Relaxed structures: TiCu3Al2

In TiCu3Al2, every Ti atom was replaced by Nb, Ta or W. Each began in the structure of TiCu3Al2, and the atoms and the lattice relaxed within its symmetry.

TiCu3Al2 (P63/mmc), relaxed in PBEsol (our DFT code):
{"group": "P6_3/mmc", "cell": {"a": 4.096, "c": 11.029}, "sites": [["Al", "4f", "1/3", "2/3", 0.5954], ["Cu", "2a", 0, 0, 0], ["Cu", "4f", "1/3", "2/3", 0.1386], ["Ti", "2b", 0, 0, 0.25]]}

TiCu3Al2 (P63/mmc), relaxed in GAM (VASP):
{"group": "P6_3/mmc", "cell": {"a": 4.212, "c": 10.906}, "sites": [["Al", "4f", "1/3", "2/3", 0.6103], ["Cu", "2a", 0, 0, 0], ["Cu", "4f", "1/3", "2/3", 0.1305], ["Ti", "2b", 0, 0, 0.25]]}

TiCu3Al2 (P63/mmc), relaxed in HSE06 (our DFT code):
{"group": "P6_3/mmc", "cell": {"a": 4.127, "c": 11.152}, "sites": [["Al", "4f", "1/3", "2/3", 0.5969], ["Cu", "2a", 0, 0, 0], ["Cu", "4f", "1/3", "2/3", 0.1384], ["Ti", "2b", 0, 0, 0.25]]}

NbCu3Al2 (P63/mmc), relaxed in PBEsol (our DFT code):
{"group": "P6_3/mmc", "cell": {"a": 4.107, "c": 11.131}, "sites": [["Al", "4f", "1/3", "2/3", 0.5986], ["Cu", "2a", 0, 0, 0], ["Cu", "4f", "1/3", "2/3", 0.1367], ["Nb", "2b", 0, 0, 0.25]]}

NbCu3Al2 (P63/mmc), relaxed in GAM (VASP):
{"group": "P6_3/mmc", "cell": {"a": 4.197, "c": 11.122}, "sites": [["Al", "4f", "1/3", "2/3", 0.6086], ["Cu", "2a", 0, 0, 0], ["Cu", "4f", "1/3", "2/3", 0.1302], ["Nb", "2b", 0, 0, 0.25]]}

NbCu3Al2 (P63/mmc), relaxed in HSE06 (our DFT code):
{"group": "P6_3/mmc", "cell": {"a": 4.14, "c": 11.232}, "sites": [["Al", "4f", "1/3", "2/3", 0.6034], ["Cu", "2a", 0, 0, 0], ["Cu", "4f", "1/3", "2/3", 0.136], ["Nb", "2b", 0, 0, 0.25]]}

TaCu3Al2 (P63/mmc), relaxed in PBEsol (our DFT code):
{"group": "P6_3/mmc", "cell": {"a": 4.106, "c": 11.089}, "sites": [["Al", "4f", "1/3", "2/3", 0.5983], ["Cu", "2a", 0, 0, 0], ["Cu", "4f", "1/3", "2/3", 0.1379], ["Ta", "2b", 0, 0, 0.25]]}

TaCu3Al2 (P63/mmc), relaxed in GAM (VASP):
{"group": "P6_3/mmc", "cell": {"a": 4.195, "c": 11.065}, "sites": [["Al", "4f", "1/3", "2/3", 0.6081], ["Cu", "2a", 0, 0, 0], ["Cu", "4f", "1/3", "2/3", 0.1319], ["Ta", "2b", 0, 0, 0.25]]}

TaCu3Al2 (P63/mmc), relaxed in HSE06 (our DFT code):
{"group": "P6_3/mmc", "cell": {"a": 4.14, "c": 11.191}, "sites": [["Al", "4f", "1/3", "2/3", 0.6021], ["Cu", "2a", 0, 0, 0], ["Cu", "4f", "1/3", "2/3", 0.1375], ["Ta", "2b", 0, 0, 0.25]]}

WCu3Al2 (P63/mmc), relaxed in PBEsol (our DFT code):
{"group": "P6_3/mmc", "cell": {"a": 4.084, "c": 10.883}, "sites": [["Al", "4f", "1/3", "2/3", 0.6071], ["Cu", "2a", 0, 0, 0], ["Cu", "4f", "1/3", "2/3", 0.1356], ["W", "2b", 0, 0, 0.25]]}

WCu3Al2 (P63/mmc), relaxed in GAM (VASP):
{"group": "P6_3/mmc", "cell": {"a": 4.162, "c": 10.887}, "sites": [["Al", "4f", "1/3", "2/3", 0.6164], ["Cu", "2a", 0, 0, 0], ["Cu", "4f", "1/3", "2/3", 0.1294], ["W", "2b", 0, 0, 0.25]]}

WCu3Al2 (P63/mmc), relaxed in HSE06 (our DFT code):
{"group": "P6_3/mmc", "cell": {"a": 4.099, "c": 11.057}, "sites": [["Al", "4f", "1/3", "2/3", 0.6123], ["Cu", "2a", 0, 0, 0], ["Cu", "4f", "1/3", "2/3", 0.1341], ["W", "2b", 0, 0, 0.25]]}
